Relaxed structures from a DFT study of ZnO (P63mc) with Ti on 2.78% of the Zn sites (1.2×10²¹ cm⁻³); periodic array of neutral dopants, at the undoped r2SCAN lattice

They can include metastable forms, forms that only their symmetry keeps from distorting, and reference structures, such as a clean host or a free molecule. Many lattices were held, and may come from another functional.

A doped cell (36 O, 1 Ti and 35 Zn atoms), relaxed in r2SCAN on the undoped crystal's lattice:
72
Lattice="9.7064 0 0 4.8532 8.406 0 0 0 10.4233" pbc="T T T"
Zn 6.42 1.907 0.012
Zn 9.757 1.907 0.012
Zn 4.861 4.606 0.012
Zn 11.316 4.606 0.012
Zn 8.089 4.67 0.023
Zn 6.53 7.497 0.012
Zn 9.647 7.497 0.012
O 12.942 7.472 1.828
O 3.235 1.868 1.96
O 6.476 1.858 1.967
O 9.701 1.858 1.967
O 4.847 4.68 1.967
O 8.089 4.67 1.987
O 11.331 4.68 1.967
O 6.459 7.473 1.967
O 9.718 7.473 1.967
Zn 1.628 0.94 2.616
Zn 4.843 0.94 2.616
Zn 3.235 3.724 2.616
Zn 6.471 3.736 2.614
Zn 9.707 3.736 2.614
Zn 8.089 6.538 2.614
Zn 8.089 0.994 2.65
Zn 4.906 6.508 2.65
Zn 11.272 6.508 2.65
O 1.615 0.933 4.584
O 4.856 0.933 4.584
O 8.089 0.92 4.594
O 3.235 3.739 4.584
O 6.467 3.734 4.582
O 9.711 3.734 4.582
O 4.841 6.545 4.594
O 8.089 6.543 4.582
O 11.336 6.545 4.594
Zn 3.235 1.868 5.201
Zn 6.461 1.872 5.212
Zn 9.716 1.872 5.212
Zn 4.852 4.66 5.212
Zn 8.089 4.67 5.195
Zn 11.325 4.66 5.212
Zn 6.479 7.478 5.212
Zn 9.698 7.478 5.212
Zn 12.942 7.472 5.242
O 3.235 1.868 7.18
O 6.471 1.867 7.2
O 9.707 1.867 7.2
O 4.853 4.67 7.2
O 8.089 4.67 7.172
O 11.325 4.67 7.2
O 6.47 7.472 7.2
O 9.707 7.472 7.2
O 12.942 7.472 7.246
Zn 8.089 0.96 7.746
Zn 4.875 6.525 7.746
Zn 11.302 6.525 7.746
Zn 1.628 0.94 7.8
Zn 4.843 0.94 7.8
Zn 3.235 3.724 7.8
Zn 6.482 3.742 7.795
Zn 9.696 3.742 7.795
Zn 8.089 6.526 7.795
O 8.089 0.821 9.837
O 1.608 0.928 9.784
O 4.863 0.928 9.784
O 3.235 3.748 9.784
O 6.481 3.742 9.782
O 9.697 3.742 9.782
O 8.089 6.527 9.782
O 4.756 6.594 9.837
O 11.422 6.594 9.837
Zn 3.235 1.868 10.411
Ti 12.942 7.472 10.409
